Computed properties of LaAgGa (P63/mmc)

LaAgGa was modelled from LaZnGa (P63/mmc) by replacing Zn by Ag.

Method
Structure relaxed by r2SCAN in our DFT code. Relaxed separately: the hybrid HSE06 (our DFT code) and PBEsol (our DFT code).

Computing times, on virtual CPUs of a shared AMD EPYC server
Method | k-points | One run
r2SCAN (our DFT code) | 10×10×5 | 42 s on 1 CPU
PBEsol (our DFT code) | 10×10×5 | 25 s on 1 CPU
OFR2 (VASP) | 10×10×5 | not given
r2SCAN+D3(BJ) (our DFT code) | 10×10×5 | 75 s on 2 CPUs
HISS (our DFT code) | 8×8×4 | 64 s on 6 CPUs
HSE06 (our DFT code) | 8×8×4 | 62 s on 6 CPUs
One run is the wall time to compute the 6-atom cell from scratch, at fixed geometry with those k-points, plus any analysis of its bands, orbitals and charges, which differs between methods.

A machine-learned potential finds that this structure, once disturbed, distorts and gains at least 12 meV per atom. HSE06 tends to make a metal's bands too wide and its moments too large, so a GGA is often nearer to measurement. The density of states is a broadened average over interpolated bands, and can be 20% or more from the value at the Fermi level itself.

Structure
The crystal is hexagonal (P63/mmc). Its primitive cell in extended XYZ format, in Å:
6
Lattice="4.6747 0 0 -2.3374 4.0484 0 0 0 7.6684" pbc="T T T"
Ag 0 2.699 1.917
Ag 2.337 1.349 5.751
Ga 0 2.699 5.751
Ga 2.337 1.349 1.917
La 0 0 0
La 0 0 3.834

Properties
Property | Method and value
Formation energy (eV/atom) | r2SCAN gives −0.503, HSE06 gives −0.508, PBEsol gives −0.472
Volume per atom (Å³) | r2SCAN gives 24.19, HSE06 gives 24.44, PBEsol gives 22.79
Bulk modulus (GPa) | PBEsol gives 61
Density of states at E_F (states/eV per atom) | r2SCAN gives 0.90, HSE06 gives 0.78, PBEsol gives 0.87
Shear modulus (GPa) | PBEsol gives 27
Debye temperature from elasticity (K) | PBEsol gives 222

It has no band gap in r2SCAN, and the states at the Fermi level are mainly Ga p and La d. It has none in HISS or HSE06 either.

Experiment
A sample of this composition has been made, with a cell that fits Imma (quoted by Krachan, 2018).

Stability
At 0 K, PBEsol finds no imaginary vibration at the zone centre, though the machine-learned potential PET-OMat-S finds it unstable, with imaginary vibration in a supercell of 48 atoms (down to 41i cm⁻¹).